Computed properties of BaCaSi4 (P-3m1)

BaCaSi4 was modelled from BaSrSi4 (P-3m1; itself made from BaSi2 by substitution) by replacing Sr by Ca.

Method
The DFT code relaxed the cell in PBE, with the DFT code's soft PAW datasets, plane waves to 420 eV, Gaussian smearing of 0.1 eV. A copy was also relaxed with the machine-learned potential PET-OMat-S and r2SCAN+rVV10.

Computing times, on virtual CPUs of a shared Intel Xeon (Granite Rapids) server
Method | k-points | One run
PBE | 12×12×4 | 14 s on 1 CPU
r2SCAN+rVV10 | 12×12×4 | 35 s on 1 CPU
PET-OMat-S | n/a | under 1 s on 1 CPU
One run is the wall time to compute the 6-atom cell from scratch, at fixed geometry with those k-points, plus any analysis of its bands, orbitals and charges, which differs between methods.

The density of states is a broadened average over interpolated bands, and can be 20% or more from the value at the Fermi level itself.

Properties
Property | PBE | PET-OMat-S | r2SCAN+rVV10
Formation energy (eV/atom) | −0.359 | −0.338 | −0.433
Volume per atom (Å³) | 23.39 | 23.49 | 23.07
Bulk modulus (GPa) | 55 | 53 | n/a
Density of states at E_F (states/eV per atom) | 0.25 | n/a | 0.22
Shear modulus (GPa) | 35 | 34 | n/a
Highest phonon at Γ (cm⁻¹) | 410 | 414 | n/a

It has no band gap in PBE.

Stability
At 0 K, PBE finds no imaginary vibration at the zone centre.

Structure
The crystal is trigonal (P-3m1). Its primitive cell in JSON:
{"lattice_angstrom": [[1.9949, -3.4553, 0.0], [1.9949, 3.4553, 0.0], [0.0, 0.0, 10.178]], "species": ["Si", "Si", "Si", "Si", "Ca", "Ba"], "fractional": [[0.3333, 0.6667, 0.3034], [0.6667, 0.3333, 0.2291], [0.3333, 0.6667, 0.7709], [0.6667, 0.3333, 0.6966], [0.0, 0.0, 0.5], [0.0, 0.0, 0.0]]}